Relaxed structures: W2SnS6

Biaxial strain was applied to W2SnS6 in the (0001) plane. Positive strain is tensile. The atoms and the rest of the lattice relaxed, so that the only stress is the imposed one.

W2SnS6 (P3m1), -1% biaxial strain in the (0001) plane, relaxed in r2SCAN+D3(BJ) (VASP):
{"group": "P3m1", "cell": {"a": 3.269, "c": 18.532}, "sites": [["S", "1a", 0, 0, 0.5787], ["S", "1a", 0, 0, 0.7561], ["S", "1b", "1/3", "2/3", 0.2484], ["S", "1b", "1/3", "2/3", 0.4133], ["S", "1c", "2/3", "1/3", 0.0848], ["S", "1c", "2/3", "1/3", 0.9199], ["Sn", "1b", "1/3", "2/3", 0.6674], ["W", "1a", 0, 0, 0.0024], ["W", "1c", "2/3", "1/3", 0.3309]]}

W2SnS6 (P3m1), -1% biaxial strain in the (0001) plane, relaxed in rev-vdW-DF2 (Quantum ESPRESSO):
{"group": "P3m1", "cell": {"a": 3.28, "c": 18.519}, "sites": [["S", "1a", 0, 0, 0.5766], ["S", "1a", 0, 0, 0.7576], ["S", "1b", "1/3", "2/3", 0.2475], ["S", "1b", "1/3", "2/3", 0.4138], ["S", "1c", "2/3", "1/3", 0.0861], ["S", "1c", "2/3", "1/3", 0.9197], ["Sn", "1b", "1/3", "2/3", 0.6671], ["W", "1a", 0, 0, 0.003], ["W", "1c", "2/3", "1/3", 0.3307]]}

W2SnS6 (P3m1), -2% biaxial strain in the (0001) plane, relaxed in r2SCAN+D3(BJ) (VASP):
{"group": "P3m1", "cell": {"a": 3.236, "c": 18.609}, "sites": [["S", "1a", 0, 0, 0.5789], ["S", "1a", 0, 0, 0.7563], ["S", "1b", "1/3", "2/3", 0.2483], ["S", "1b", "1/3", "2/3", 0.4136], ["S", "1c", "2/3", "1/3", 0.0848], ["S", "1c", "2/3", "1/3", 0.9194], ["Sn", "1b", "1/3", "2/3", 0.6676], ["W", "1a", 0, 0, 0.0021], ["W", "1c", "2/3", "1/3", 0.331]]}

W2SnS6 (P3m1), -2% biaxial strain in the (0001) plane, relaxed in rev-vdW-DF2 (Quantum ESPRESSO):
{"group": "P3m1", "cell": {"a": 3.247, "c": 18.685}, "sites": [["S", "1a", 0, 0, 0.576], ["S", "1a", 0, 0, 0.7581], ["S", "1b", "1/3", "2/3", 0.2471], ["S", "1b", "1/3", "2/3", 0.4132], ["S", "1c", "2/3", "1/3", 0.0865], ["S", "1c", "2/3", "1/3", 0.9204], ["Sn", "1b", "1/3", "2/3", 0.667], ["W", "1a", 0, 0, 0.0036], ["W", "1c", "2/3", "1/3", 0.3302]]}

W2SnS6 (P3m1), -3% biaxial strain in the (0001) plane, relaxed in r2SCAN+D3(BJ) (VASP):
{"group": "P3m1", "cell": {"a": 3.203, "c": 18.694}, "sites": [["S", "1a", 0, 0, 0.5789], ["S", "1a", 0, 0, 0.7564], ["S", "1b", "1/3", "2/3", 0.2482], ["S", "1b", "1/3", "2/3", 0.414], ["S", "1c", "2/3", "1/3", 0.0848], ["S", "1c", "2/3", "1/3", 0.919], ["Sn", "1b", "1/3", "2/3", 0.6677], ["W", "1a", 0, 0, 0.0019], ["W", "1c", "2/3", "1/3", 0.3311]]}

W2SnS6 (P3m1), -3% biaxial strain in the (0001) plane, relaxed in rev-vdW-DF2 (Quantum ESPRESSO):
{"group": "P3m1", "cell": {"a": 3.214, "c": 18.828}, "sites": [["S", "1a", 0, 0, 0.5757], ["S", "1a", 0, 0, 0.7585], ["S", "1b", "1/3", "2/3", 0.2469], ["S", "1b", "1/3", "2/3", 0.4129], ["S", "1c", "2/3", "1/3", 0.0866], ["S", "1c", "2/3", "1/3", 0.9206], ["Sn", "1b", "1/3", "2/3", 0.6671], ["W", "1a", 0, 0, 0.0037], ["W", "1c", "2/3", "1/3", 0.3299]]}

W2SnS6 (P3m1), -3% biaxial strain in the (0001) plane, other dimensions held, relaxed in r2SCAN+D3(BJ) (VASP):
{"group": "P3m1", "cell": {"a": 3.203, "c": 18.453}, "sites": [["S", "1a", 0, 0, 0.5777], ["S", "1a", 0, 0, 0.7573], ["S", "1b", "1/3", "2/3", 0.2473], ["S", "1b", "1/3", "2/3", 0.415], ["S", "1c", "2/3", "1/3", 0.0858], ["S", "1c", "2/3", "1/3", 0.918], ["Sn", "1b", "1/3", "2/3", 0.6675], ["W", "1a", 0, 0, 0.002], ["W", "1c", "2/3", "1/3", 0.3312]]}

W2SnS6 (P3m1), -3% biaxial strain in the (0001) plane, other dimensions held, relaxed in rev-vdW-DF2 (Quantum ESPRESSO):
{"group": "P3m1", "cell": {"a": 3.214, "c": 18.399}, "sites": [["S", "1a", 0, 0, 0.5735], ["S", "1a", 0, 0, 0.7598], ["S", "1b", "1/3", "2/3", 0.2456], ["S", "1b", "1/3", "2/3", 0.4151], ["S", "1c", "2/3", "1/3", 0.0884], ["S", "1c", "2/3", "1/3", 0.9188], ["Sn", "1b", "1/3", "2/3", 0.6667], ["W", "1a", 0, 0, 0.0037], ["W", "1c", "2/3", "1/3", 0.3304]]}
